Relaxed structures: Cu2Al3

Films of Cu2Al3 with (001) faces were cut to different thicknesses. Each has the bulk's composition, and bare surfaces. Indices refer to the conventional cell of the ordered crystal (Immm). On the cubic axes of the simpler crystal in which Al and Cu aren't told apart, (001) is of the type {110}. The in-plane lattice was held at the bulk's, and all atoms relaxed.

Cu2Al3 (Immm), relaxed in PBEsol (VASP):
{"group": "Immm", "cell": {"a": 2.732, "b": 3.624, "c": 13.958}, "sites": [["Al", "2c", 0, 0, 0.5], ["Al", "4i", 0, 0, 0.3056], ["Cu", "4i", 0, 0, 0.1001]]}

The (001) surface of Cu2Al3 (Immm), 6.9 Å film, relaxed in PBEsol (VASP):
5
Lattice="3.6231 0 0 0 2.7317 0 0 0 18.404" pbc="T T F"
Al 0 0 6.473
Cu 1.812 1.366 7.795
Al 0 0 9.202
Cu 1.812 1.366 10.609
Al 0 0 11.931

The (001) surface of Cu2Al3 (Immm), 13.9 Å film, relaxed in PBEsol (VASP):
10
Lattice="3.6231 0 0 0 2.7317 0 0 0 25.3456" pbc="T T F"
Al 0 0 6.451
Cu 1.812 1.366 7.803
Al 0 0 9.179
Cu 1.812 1.366 10.628
Al 0 0 11.896
Al 1.812 1.366 13.449
Cu 0 0 14.718
Al 1.812 1.366 16.167
Cu 0 0 17.543
Al 1.812 1.366 18.895

The (001) surface of Cu2Al3 (Immm), 20.8 Å film, relaxed in PBEsol (VASP):
15
Lattice="3.6231 0 0 0 2.7317 0 0 0 32.2872" pbc="T T F"
Al 0 0 6.408
Cu 1.812 1.366 7.77
Al 0 0 9.143
Cu 1.812 1.366 10.57
Al 0 0 11.857
Al 1.812 1.366 13.419
Cu 0 0 14.715
Al 1.812 1.366 16.144
Cu 0 0 17.572
Al 1.812 1.366 18.868
Al 0 0 20.43
Cu 1.812 1.366 21.717
Al 0 0 23.144
Cu 1.812 1.366 24.517
Al 0 0 25.879
